Crystal record: AgAu2Al3In (Amm2)

This crystal was modelled from AgCu2Al4 (I4mm; itself made from Al by substitution) by replacing 25% of the Al by In in an ordered pattern, then replacing Cu by Au.

Structure relaxed by r2SCAN in our DFT code. Relaxed separately: the machine-learned potential PET-OMAD-S.

Computing times, on virtual CPUs of a shared AMD EPYC server
Method | k-points | One run
r2SCAN (our DFT code) | 9×8×8 | 2.6 min on 2 CPUs
r2SCAN (VASP) | 9×8×8 | not given
r2SCAN (our DFT code, second run) | 9×8×8 | 3.8 min on 6 CPUs
mBEEF (VASP) | 9×8×8 | not given
HSEsol (our DFT code) | 9×8×8 | 97 s on 16 CPUs
HSE06 (our DFT code) | 9×8×8 | 2.5 min on 16 CPUs
PET-OMAD-S | n/a | under 1 s on 1 CPU
One run is the wall time to compute the 14-atom cell from scratch, at fixed geometry with those k-points, plus any analysis of its bands, orbitals and charges, which differs between methods.

A machine-learned potential finds that this structure, once disturbed, distorts and gains at least 55 meV per atom. The density of states is a broadened average over interpolated bands, and can be 20% or more from the value at the Fermi level itself.

The crystal is orthorhombic (Amm2). Its primitive cell in extended XYZ format, in Å:
14
Lattice="-3.0167 3.0167 0 -2.8997 -2.8997 0 1.4498 1.4498 14.2341" pbc="T T T"
Al -1.45 -1.45 14.099
Al -1.508 1.508 14.023
Al -1.508 1.508 10.291
Al -1.45 -1.45 10.384
Al -2.958 0.059 7.942
Al -1.45 -1.45 2.018
In 0 0 8.264
In -1.508 1.508 1.974
Au 0 0 12.41
Au -2.958 0.059 11.986
Au -1.508 1.508 6.19
Au -1.45 -1.45 6.174
Ag 0 0 4.051
Ag -2.958 0.059 4.069

Method | Formation energy (eV/atom) | Volume per atom (Å³) | Density of states within 0.4 eV of E_F (states/eV per atom)
r2SCAN | −0.040 | 17.79 | 0.36
PET-OMAD-S | −0.090 | 17.48 | n/a

It has no band gap in r2SCAN. It has none in HSEsol or HSE06 either.

At 0 K, PET-OMAD-S finds a vibration that is very soft or unstable.